Na4LiH5 (I4/mmm)

Na4LiH5 was built from Na4LiF5 (I4/mmm; itself made from NaF by substitution) by replacing F by H.

The DFT code relaxed the cell in PBE, with the DFT code's soft PAW datasets, plane waves to 420 eV, Gaussian smearing of 0.02 eV. That geometry also served for the hybrid HSE06+D3(BJ). A copy was also relaxed with the machine-learned potential PET-MAD-S 1.6 and r2SCAN.

The HSE06+D3(BJ) k-mesh misses a band edge, which was reached by a step of 0.52 eV along the PBE bands.

data_Na4LiH5
_symmetry_space_group_name_H-M 'I4/mmm'
_symmetry_Int_Tables_number 139
_cell_length_a 3.338
_cell_length_b 3.338
_cell_length_c 23.411
_cell_angle_alpha 90
_cell_angle_beta 90
_cell_angle_gamma 90
loop_
_atom_site_label
_atom_site_fract_x
_atom_site_fract_y
_atom_site_fract_z
Li1 0 0 0
H1 0 0 0.5
H2 0 0 0.0913
H3 0 0 0.3021
Na1 0 0 0.4061
Na2 0 0 0.1975

Na has 6 H at 2.20 to 2.49 Å; Li has 6 H at 2.14 to 2.36 Å.

At 0 K, PBE finds it unstable, with imaginary vibration at the zone centre (down to 260i cm⁻¹).

Property | PBE | HSE06+D3(BJ) | PET-MAD-S 1.6 | r2SCAN
Band gap (eV) | 3.65 | 4.68 | n/a | 4.27
Formation energy (eV/atom) | −0.209 | n/a | −0.267 | −0.294
Volume per atom (Å³) | 13.04 | n/a | 12.63 | 12.79
Bulk modulus (GPa) | 24 | n/a | 22 | 26
Harmonic-mean electron mass (m_e) | 0.570 | n/a | n/a | 0.572
Harmonic-mean hole mass (m_e) | 0.81 | n/a | n/a | 0.85
Mean electronic permittivity | 3.25 | n/a | n/a | n/a

In PBE the gap is indirect; the valence edge is mainly H s; the conduction edge is mainly Na s.

Computing times, on virtual CPUs of a shared Intel Xeon (Granite Rapids) server
Method | k-points | One run
PBE | 9×9×9 | 39 s on 1 CPU
r2SCAN | 9×9×9 | 38 s on 1 CPU
HSE06+D3(BJ) | 5×5×5 | 3 min on 1 CPU
PET-MAD-S 1.6 | n/a | under 1 s on 1 CPU
One run is the wall time to compute the 10-atom cell from scratch, at fixed geometry with those k-points, plus any analysis of its bands, orbitals and charges, which differs between methods.